Relaxed structures: MnMoO4

Films of MnMoO4 with (001) faces were cut to different thicknesses. Each has the bulk's composition, and bare surfaces. Indices refer to the conventional cell of the ordered crystal (P2/c). The in-plane lattice was held at the bulk's, and all atoms relaxed.

MnMoO4 (P2/c), spin-polarized, not the ground state, relaxed in PBE:
{"group": "P2/c", "cell": {"a": 4.763, "b": 5.8, "c": 4.975, "beta": 90.72}, "sites": [["Mn", "2f", 0.5, 0.3166, 0.25], ["Mo", "2e", 0, 0.1839, 0.75], ["O", "4g", 0.216, 0.1073, 0.4413], ["O", "4g", 0.2563, 0.3743, 0.9027]]}

The (001) surface of MnMoO4 (P2/c), 5.0 Å film, spin-polarized, not the ground state, relaxed in PBE:
12
Lattice="5.7999 0 0 0 4.7633 0 0 0 17.3903" pbc="T T F"
O 0.002 3.744 6.551
O 2.898 3.744 6.551
Mo 4.35 4.272 7.432
Mn 1.45 2.827 7.529
O 4.35 1.264 7.74
O 1.449 1.011 8.285
O 4.35 3.628 9.105
O 1.45 3.375 9.65
Mn 4.35 1.812 9.862
Mo 1.45 0.367 9.959
O 2.901 0.895 10.839
O 5.798 0.894 10.839

The (001) surface of MnMoO4 (P2/c), 7.5 Å film, spin-polarized, not the ground state, relaxed in PBE:
18
Lattice="5.7999 0 0 0 4.7633 0 0 0 19.8777" pbc="T T F"
O 0.241 3.821 6.427
O 3.221 3.424 6.572
Mn 1.608 2.544 7.355
Mo 4.596 4.187 7.401
O 4.151 1.105 7.647
O 1.023 0.986 8.428
O 2.364 3.485 9.143
O 5.179 3.579 9.083
Mn 3.891 2.304 9.939
Mo 1.213 4.685 9.939
O 2.364 1.122 10.735
O 5.179 1.028 10.795
O 1.023 3.622 11.449
O 4.151 3.502 12.231
Mo 4.596 0.42 12.476
Mn 1.608 2.063 12.523
O 3.221 1.183 13.306
O 0.241 0.786 13.451

The (001) surface of MnMoO4 (P2/c), 9.9 Å film, spin-polarized, not the ground state, relaxed in PBE:
24
Lattice="5.7999 0 0 0 4.7633 0 0 0 22.3651" pbc="T T F"
O 5.695 4.047 6.343
O 2.879 3.522 6.563
Mn 1.228 2.816 7.389
Mo 4.265 4.289 7.375
O 3.801 1.181 7.827
O 0.769 1.137 8.386
O 4.874 3.553 8.934
O 1.906 3.563 9.206
Mn 3.793 2.109 9.82
Mo 0.967 0.207 9.908
O 5.147 0.858 10.745
O 2.211 1.19 10.739
O 3.589 3.387 11.626
O 0.653 3.718 11.62
Mn 2.007 2.467 12.545
Mo 4.833 4.369 12.457
O 3.894 1.013 13.159
O 0.926 1.023 13.431
O 5.031 3.439 13.979
O 1.999 3.395 14.538
Mo 1.535 0.288 14.99
Mn 4.572 1.76 14.976
O 2.92 1.054 15.803
O 0.104 0.529 16.022
